Relaxed structures: In3GaP3Sb

The amount of Sn in In3GaP3Sb was varied, by putting it in place of one In atom (next to 2 P and 2 Sb) in cells of 32 and 16 atoms. In each cell the atoms and the lattice relaxed.

Sn substituting for In (next to 2 P and 2 Sb) in In3GaP3Sb (Pmm2), 8.33% Sn, relaxed in PBEsol (VASP):
{"group": "Fmm2", "cell": {"a": 16.654, "b": 17.052, "c": 11.741}, "sites": [["Ga", "8b", 0.25, 0.25, 0.2523], ["Ga", "8c", 0, 0.2466, 0.2548], ["In", "4a", 0, 0, 0.2289], ["In", "8d", 0.2486, 0, 0.2307], ["In", "16e", 0.1241, 0.1397, 0.0047], ["In", "16e", 0.1257, 0.1393, 0.5065], ["P", "8c", 0, 0.1357, 0.1315], ["P", "8c", 0, 0.1427, 0.632], ["P", "16e", 0.1253, 0.2493, 0.3609], ["P", "16e", 0.249, 0.1364, 0.1315], ["Sb", "8d", 0.124, 0, 0.3848], ["Sb", "8d", 0.1243, 0, 0.8811], ["Sn", "4a", 0, 0, 0.7225]]}

Sn substituting for In (next to 2 P and 2 Sb) in In3GaP3Sb (Pmm2), 16.7% Sn, relaxed in PBEsol (VASP):
16
Lattice="-5.8336 -4.1505 0 -5.8336 4.1505 0 0 0 -8.6245" pbc="T T T"
In -8.688 -2.059 -6.723
P -7.195 0 -6.684
P -1.371 0 -6.735
In -8.688 2.059 -6.723
Sb -4.276 -2.06 -4.312
In -6.132 0 -4.312
Sn -0.3 0 -4.312
Sb -4.276 2.06 -4.312
In -8.688 -2.059 -1.902
P -7.195 0 -1.941
P -1.371 0 -1.889
In -8.688 2.059 -1.902
P -4.531 -2.07 0
Ga -11.602 0 0
Ga -5.804 0 0
P -4.531 2.07 0
